Relaxed structures: TiNb2Mo5

The amount of Ta in strained TiNb2Mo5 was varied, by putting it in place of one Mo atom (next to 8 Mo, 5 Nb and 1 Ti) in cells of 32 and 8 atoms. In each cell the atoms and the lattice normal to the strained plane relaxed.

TiNb2Mo5 (Cm), under -2.4% of biaxial strain in the (001) plane (on the ordered crystal's own axes), relaxed in PBE (VASP):
{"group": "Cm", "cell": {"a": 9.36, "b": 4.409, "c": 6.499, "beta": 108.26}, "sites": [["Mo", "2a", 0.0011, 0, 0.4987], ["Mo", "2a", 0.2493, 0.5, 0.6218], ["Mo", "2a", 0.25, 0, 0.3776], ["Mo", "2a", 0.2529, 0, 0.8742], ["Mo", "2a", 0.498, 0, 0.2535], ["Nb", "2a", 0.2474, 0.5, 0.1265], ["Nb", "2a", 0.498, 0, 0.7444], ["Ti", "2a", 0.0033, 0, 0.0033]]}

TiNb2Mo5 (Cm), under -2.4% of biaxial strain in the (001) plane (on the ordered crystal's own axes), relaxed in r2SCAN (VASP):
{"group": "Cm", "cell": {"a": 9.36, "b": 4.409, "c": 6.497, "beta": 108.2}, "sites": [["Mo", "2a", 0.0016, 0, 0.4984], ["Mo", "2a", 0.2495, 0.5, 0.6212], ["Mo", "2a", 0.2498, 0, 0.3782], ["Mo", "2a", 0.2532, 0, 0.8736], ["Mo", "2a", 0.4973, 0, 0.2543], ["Nb", "2a", 0.247, 0.5, 0.1266], ["Nb", "2a", 0.4979, 0, 0.744], ["Ti", "2a", 0.0037, 0, 0.0036]]}

Ta substituting for Mo (next to 8 Mo, 5 Nb and 1 Ti) in TiNb2Mo5 (Cm), under -2.4% of biaxial strain in the (001) plane (on the ordered crystal's own axes), 5% Ta, relaxed in PBE (VASP):
32
Lattice="-3.7556 3.1037 6.1741 0.0036 -4.8721 6.1741 8.4664 3.9904 0.0925" pbc="T T T"
Mo 6.092 2.871 0.846
Nb 3.801 1.792 1.616
Ta 1.403 0.661 2.364
Mo 4.219 -0.443 3.141
Mo 2.344 3.536 3.141
Mo 7.491 3.531 3.198
Mo 1.893 -1.566 3.878
Mo 5.183 2.443 3.912
Mo -0.003 2.457 3.878
Mo -0.442 -2.648 4.605
Mo -2.324 1.344 4.605
Mo 2.865 1.35 4.676
Nb 0.505 0.238 5.413
Nb 5.677 0.238 5.463
Nb 3.797 4.227 5.463
Ti 3.276 -0.893 6.202
Ti 1.397 3.095 6.202
Ti 6.56 3.092 6.245
Mo 0.911 -1.986 6.967
Mo -0.952 1.967 6.967
Mo 4.213 1.986 7.019
Nb -1.397 -3.096 7.75
Nb -3.277 0.893 7.75
Nb 1.896 0.894 7.805
Mo -0.464 -0.219 8.534
Mo 4.708 -0.211 8.58
Mo 2.834 3.766 8.58
Mo 5.636 2.657 9.358
Mo 3.302 1.556 10.081
Mo 0.982 0.463 10.828
Nb -1.373 -0.647 11.595
Ti 4.675 2.203 12.389

Ta substituting for Mo (next to 8 Mo, 5 Nb and 1 Ti) in TiNb2Mo5 (Cm), under -2.4% of biaxial strain in the (001) plane (on the ordered crystal's own axes), 20% Ta, relaxed in PBE (VASP):
8
Lattice="1.8796 -3.9879 0 3.2934 3.9892 0.0632 -1.8565 -0.875 6.243" pbc="T T T"
Mo 2.806 -1.114 0.797
Nb 0.521 -2.192 1.592
Ta 1.406 0.663 2.398
Mo 4.199 -0.458 3.205
Mo 1.89 -1.546 3.941
Mo -0.411 -2.631 4.674
Nb 0.529 0.249 5.483
Ti 3.278 -0.892 6.256

Ta substituting for Mo (next to 8 Mo, 5 Nb and 1 Ti) in TiNb2Mo5 (Cm), under -2.4% of biaxial strain in the (001) plane (on the ordered crystal's own axes), 20% Ta, relaxed in r2SCAN (VASP):
8
Lattice="1.8796 -3.9879 0 3.2935 3.9892 0.0709 -1.8473 -0.8707 6.2407" pbc="T T T"
Mo 2.805 -1.115 0.805
Nb 0.526 -2.189 1.596
Ta 1.406 0.663 2.403
Mo 4.197 -0.459 3.215
Mo 1.898 -1.542 3.94
Mo -0.397 -2.624 4.668
Nb 0.541 0.255 5.484
Ti 3.283 -0.889 6.257
